Relaxed structures: Ga4P3As

One point defect at a time was put into Ga4P3As: As-on-P antisite (site 1 of 2); As vacancy. The perfect cell has 32 atoms. Its lattice was held, and the atoms relaxed.

Ga4P3As (Cmc21), relaxed in r2SCAN:
{"group": "Cmc2_1", "cell": {"a": 7.759, "b": 13.439, "c": 6.396}, "sites": [["As", "4a", 0, 0.4155, 0.6282], ["Ga", "4a", 0, 0.0833, 0.4966], ["Ga", "4a", 0, 0.4131, 0.0097], ["Ga", "8b", 0.2447, 0.1683, 0.9967], ["P", "4a", 0, 0.0831, 0.1242], ["P", "8b", 0.2477, 0.1672, 0.6259]]}

Ga4P3As (Cmc21), relaxed in PBEsol:
{"group": "Cmc2_1", "cell": {"a": 7.742, "b": 13.41, "c": 6.378}, "sites": [["As", "4a", 0, 0.4154, 0.6283], ["Ga", "4a", 0, 0.0832, 0.4964], ["Ga", "4a", 0, 0.4129, 0.0104], ["Ga", "8b", 0.2444, 0.1684, 0.9966], ["P", "4a", 0, 0.083, 0.124], ["P", "8b", 0.2474, 0.1672, 0.6258]]}

A neutral As-on-P antisite (site 1 of 2) in Ga4P3As (Cmc21), 32-atom cell, relaxed in r2SCAN:
32
Lattice="7.7591 0 0 -3.8795 -6.7194 -6.3959 3.8795 6.7194 -6.3959" pbc="T T T"
Ga 1.902 -2.267 -9.619
Ga 5.857 -2.267 -9.619
Ga 7.759 1.119 -9.607
Ga 3.88 1.166 -9.544
P 0 -1.126 -8.814
As 3.88 -1.134 -8.777
P 1.929 2.252 -8.802
P 5.83 2.252 -8.802
Ga -1.982 -4.46 -6.406
Ga 1.982 -4.46 -6.406
Ga 0 -1.176 -6.442
Ga 1.94 2.291 -6.439
Ga 5.82 2.291 -6.439
Ga 3.88 5.609 -6.404
Ga 3.88 -1.166 -6.34
Ga 7.759 5.549 -6.342
As 0 -5.59 -5.58
P 3.88 -5.602 -5.594
P 1.928 -2.254 -5.592
P 5.831 -2.254 -5.592
As 3.88 1.137 -5.575
As 7.759 1.113 -5.598
P 5.799 4.484 -5.591
P 9.72 4.484 -5.591
Ga 1.895 -2.257 -3.224
Ga 5.864 -2.257 -3.224
Ga 7.759 1.118 -3.157
Ga 3.88 1.17 -3.133
P 0 -1.123 -2.386
As 3.88 -1.136 -2.385
P 1.928 2.25 -2.376
P 5.831 2.25 -2.376

A neutral As-on-P antisite (site 1 of 2) in Ga4P3As (Cmc21), 32-atom cell, relaxed in PBEsol:
32
Lattice="7.7423 0 0 -3.8711 -6.705 -6.3781 3.8711 6.705 -6.3781" pbc="T T T"
Ga 1.897 -2.263 -9.593
Ga 5.845 -2.263 -9.593
Ga 7.742 1.117 -9.581
Ga 3.871 1.165 -9.513
P 0 -1.123 -8.792
As 3.871 -1.133 -8.752
P 1.924 2.248 -8.779
P 5.819 2.248 -8.779
Ga -1.979 -4.45 -6.387
Ga 1.979 -4.45 -6.387
Ga 0 -1.175 -6.428
Ga 1.935 2.287 -6.423
Ga 5.807 2.287 -6.423
Ga 3.871 5.598 -6.387
Ga 3.871 -1.166 -6.318
Ga 7.742 5.534 -6.321
As 0 -5.578 -5.564
P 3.871 -5.591 -5.579
P 1.922 -2.25 -5.577
P 5.82 -2.25 -5.577
As 3.871 1.134 -5.557
As 7.742 1.109 -5.583
P 5.784 4.474 -5.576
P 9.701 4.474 -5.576
Ga 1.889 -2.252 -3.216
Ga 5.854 -2.252 -3.216
Ga 7.742 1.116 -3.146
Ga 3.871 1.169 -3.12
P 0 -1.12 -2.379
As 3.871 -1.135 -2.378
P 1.923 2.246 -2.369
P 5.82 2.246 -2.369

A neutral As vacancy in Ga4P3As (Cmc21), 32-atom cell, spin-polarized, relaxed in r2SCAN:
31
Lattice="7.7591 0 0 -3.8795 -6.7194 -6.3959 3.8795 6.7194 -6.3959" pbc="T T T"
Ga 3.88 1.027 -9.901
Ga 1.88 -2.293 -9.612
Ga 5.879 -2.293 -9.612
Ga 7.759 1.121 -9.599
P 1.984 2.196 -8.889
P 5.775 2.196 -8.889
As 3.88 -1.168 -8.803
P 0 -1.125 -8.786
Ga 1.899 2.28 -6.481
Ga 5.86 2.28 -6.481
Ga -2.014 -4.47 -6.394
Ga 2.014 -4.47 -6.394
Ga 3.88 -1.16 -6.356
Ga 0 -1.121 -6.407
Ga 3.88 5.575 -6.411
Ga 7.759 5.886 -6.048
P 3.88 -5.64 -5.581
P 1.923 -2.254 -5.56
P 5.836 -2.254 -5.56
P 7.759 1.13 -5.631
As 3.88 1.169 -5.585
P 5.829 4.509 -5.588
P 9.689 4.509 -5.588
Ga 1.926 -2.256 -3.169
Ga 5.833 -2.256 -3.169
Ga 7.759 1.115 -3.218
Ga 3.88 1.13 -3.14
P 0 -1.123 -2.401
P 1.935 2.225 -2.368
P 5.824 2.225 -2.368
As 3.88 -1.104 -2.209

A neutral As vacancy in Ga4P3As (Cmc21), 32-atom cell, spin-polarized, relaxed in PBEsol:
31
Lattice="7.7423 0 0 -3.8711 -6.705 -6.3781 3.8711 6.705 -6.3781" pbc="T T T"
Ga 3.871 1.05 -9.911
Ga 1.87 -2.293 -9.584
Ga 5.872 -2.293 -9.584
Ga 7.742 1.116 -9.577
P 1.983 2.193 -8.875
P 5.76 2.193 -8.875
As 3.871 -1.151 -8.803
P 0 -1.12 -8.759
Ga 1.893 2.276 -6.472
Ga 5.849 2.276 -6.472
Ga 3.871 -1.167 -6.351
Ga 0 -1.117 -6.384
Ga 3.871 5.563 -6.392
Ga -1.96 -4.487 -6.342
Ga 1.96 -4.487 -6.342
Ga 7.742 5.888 -6.02
P 3.871 -5.628 -5.568
P 7.742 1.131 -5.613
As 3.871 1.166 -5.576
P 5.818 4.5 -5.576
P 9.667 4.5 -5.576
P 1.916 -2.253 -5.546
P 5.826 -2.253 -5.546
Ga 1.923 -2.245 -3.162
Ga 5.819 -2.245 -3.162
Ga 7.742 1.119 -3.199
Ga 3.871 1.129 -3.135
P 0 -1.118 -2.396
P 1.935 2.217 -2.345
P 5.807 2.217 -2.345
As 3.871 -1.102 -2.191
